Magnetic moments of K2Co2O3F2 (Cm)

The starting structure is that of K2Al2O3F2 (C2/m), with Al replaced by Co.

VASP relaxed the atoms and the lattice in PBE+U, with PBE PAW potentials (O, F, K_sv, Co), a 520 eV cutoff, Gaussian smearing of 0.05 eV, U = 3.32 eV on Co d and 3×3×4 k-points along the computed cell's own vectors. r2SCAN was run once at that geometry, with no U, from the same starting spins. The spins are collinear and spin–orbit coupling is left out, so no moment has an orbital part. An atom's moment is the part within a sphere round it, so the atoms' moments needn't add up to the cell's. In a test, such moments on V to Ni lay typically 0.2 to 0.4 μB from measured ordered moments. In a test, a search of spin orders like the one below ended with antiparallel spins for three in four known antiferromagnets, and with parallel ones for seven in eight ferromagnets.

Computing times, on virtual CPUs of a shared server
Method | k-points | Work | Runs | Total CPU time
PBE+U (VASP) | 3×3×4 | 1 cell of 18 atoms, relaxed | 58 | 37 h
r2SCAN (VASP) | 3×3×4 | 1 cell of 18 atoms, fixed geometry | 1 | 1.7 h
A total includes any relaxation, mostly from another method's geometry, and further runs for band edges, spin states, other properties or references, whose cells and meshes can differ.

A machine-learned potential finds that the relaxed structure, once disturbed, distorts and gains about 5 meV per atom or more. The PBE+U formation energy is against the pure elements, each relaxed by the same method but with no U on Co. It includes the fitted corrections of Wang et al. (2021) that the Materials Project uses: −0.687 eV for each O, −0.462 eV for each F and −1.638 eV for each Co. In a test on known compounds, such values lay typically 0.05 eV per atom from measured enthalpies, and over 0.18 in one case of ten. It doesn't show whether the crystal is stable against other compounds.

The crystal is monoclinic (Cm). Its 18-atom cell in JSON:
{"lattice_angstrom": [[5.577, -4.1655, 0.0175], [5.577, 4.1655, 0.0175], [-0.0887, 0.0, 6.6969]], "species": ["O", "O", "O", "O", "O", "O", "F", "F", "F", "F", "K", "K", "K", "K", "Co", "Co", "Co", "Co"], "fractional": [[0.5295, 0.0475, 0.0782], [0.8223, 0.8223, 0.7748], [0.2601, 0.8119, 0.9194], [0.0475, 0.5295, 0.0782], [0.8119, 0.2601, 0.9194], [0.0956, 0.0956, 0.2476], [0.4311, 0.7862, 0.366], [0.176, 0.5393, 0.6277], [0.7862, 0.4311, 0.366], [0.5393, 0.176, 0.6277], [0.8274, 0.8274, 0.3657], [0.5796, 0.5796, 0.7004], [0.4094, 0.4094, 0.293], [0.1536, 0.1536, 0.6369], [0.3302, 0.9413, 0.1306], [0.074, 0.685, 0.8691], [0.9413, 0.3302, 0.1306], [0.685, 0.074, 0.8691]]}

Spin moments in μB, in the same order of atoms:
PBE+U: 0.03 −0.37 −0.02 0.03 −0.02 0.37 0.09 −0.09 0.09 −0.09 0.00 0.00 0.00 0.00 2.91 −2.92 2.91 −2.92
r2SCAN: 0.04 −0.41 −0.02 0.04 −0.02 0.40 0.10 −0.10 0.10 −0.10 0.00 0.00 0.00 0.00 2.80 −2.82 2.80 −2.82

Net spin moment of the 18-atom cell: PBE+U gives 0.00 μB, r2SCAN gives 0.00 μB
Formation energy: PBE+U gives −1.940 eV/atom
Volume: PBE+U gives 17.29 Å³ per atom

In PBE+U the state given has antiparallel spins that cancel, and a gap at the computed k-points. Its spins started with sizes of 0.6 μB on Co. The crystal was first relaxed from a start with parallel spins, and two other patterns of signs were then tried at that geometry. The lower lay 237 meV per atom of Co below the first state, so it was relaxed in its turn and is the one given. The first had parallel spins, with a net moment of 16.00 μB for this cell. An order that wasn't tried may lie lower. The relaxation kept the symmetry of the atoms and their starting spins. Any distortions of under 0.02 Å were then averaged out. The crystal started in the space group C2/m and ended in Cm. That change may belong to this one state at 0 K, and need not be seen in a sample.